KBaBO3 (C2/m)

This crystal was modelled from NaBaBO3 (C2/m) by replacing Na by K.

Method
The geometry is from r2SCAN (our DFT code, 500 eV cutoff) under symmetry constraints. Single-point runs followed with the hybrid HSE06 (our DFT code) and the hybrid DD-r2SCANH+SOC (our DFT code). Values from PBEsol (our DFT code) follow a separate relaxation.

Computing times, on virtual CPUs of a shared AMD EPYC server
Method | k-points | One run
r2SCAN (our DFT code) | 5×5×4 | 54 s on 1 CPU
PBEsol (our DFT code) | 5×5×4 | 29 s on 1 CPU
OFR2 (VASP) | 5×5×4 | not given
HSE06 (our DFT code) | 3×3×3 | 35 s on 1 CPU
DD-r2SCANH+SOC (our DFT code) | 3×3×2 | 2.7 min on 2 CPUs
RPA@r2SCAN (VASP) | n/a | not given
One run is the wall time to compute the 12-atom cell from scratch, at fixed geometry with those k-points, plus any analysis of its bands, orbitals and charges, which differs between methods. One run of DD-r2SCANH+SOC (our DFT code) leaves out the run for its permittivity. Semilocal runs correct the energies, forces and stresses of HSE06 (our DFT code) for a coarse k-mesh, and a single run's time leaves them out. The RPA's time for a cell covers about twenty starts of its program, on the primitive cell and several k-meshes, which count as one run.

DD-r2SCANH is a dielectric-dependent global hybrid on r2SCAN, whose share of exact exchange is 1/ε∞. By the cell's electronic permittivity in r2SCAN, 1/ε∞ is 33.8%. The HSE06 k-mesh is coarse, which can put its gap about 0.05 eV off.

Structure
The crystal is monoclinic (C2/m). Its primitive cell in extended XYZ format, in Å:
12
Lattice="4.9169 -2.9177 -0.1623 4.9169 2.9177 -0.1623 -1.1848 0 6.4923" pbc="T T T"
B 2.399 0 4.752
B 6.25 0 1.416
O 1.187 0 5.42
O 7.462 0 0.748
O 5.637 -1.184 1.782
O 3.013 1.184 4.386
O 3.013 -1.184 4.386
O 5.637 1.184 1.782
K 0 0 0
K -0.592 0 3.246
Ba 2.93 0 1.627
Ba 5.719 0 4.541

Properties
Property | Method and value
Band gap (eV) | r2SCAN gives 4.09, HSE06 gives 5.18, PBEsol gives 3.60, DD-r2SCANH+SOC gives 6.95
Formation energy (eV/atom) | r2SCAN gives −2.691, PBEsol gives −2.532
Volume per atom (Å³) | r2SCAN gives 15.43, PBEsol gives 15.11
Mean static permittivity | r2SCAN gives 12.1, PBEsol gives 14.0
Bulk modulus (GPa) | PBEsol gives 66
Harmonic-mean electron mass (m_e) | r2SCAN gives 0.615, HSE06 gives 0.583, PBEsol gives 0.587
Mean electronic permittivity | r2SCAN gives 2.96, PBEsol gives 3.20
Shear modulus (GPa) | PBEsol gives 22

In r2SCAN the gap is indirect; the valence edge is mainly O p.

Stability
At 0 K, r2SCAN finds no imaginary vibration at the zone centre. The RPA's numerical error is about 5 meV per atom in a crystal with a clear gap and 15 in one without, or at times three times that, so it doesn't resolve smaller differences. In RPA@r2SCAN (VASP), at the r2SCAN geometry, this crystal's formation energy from the elements is −2.732 eV/atom.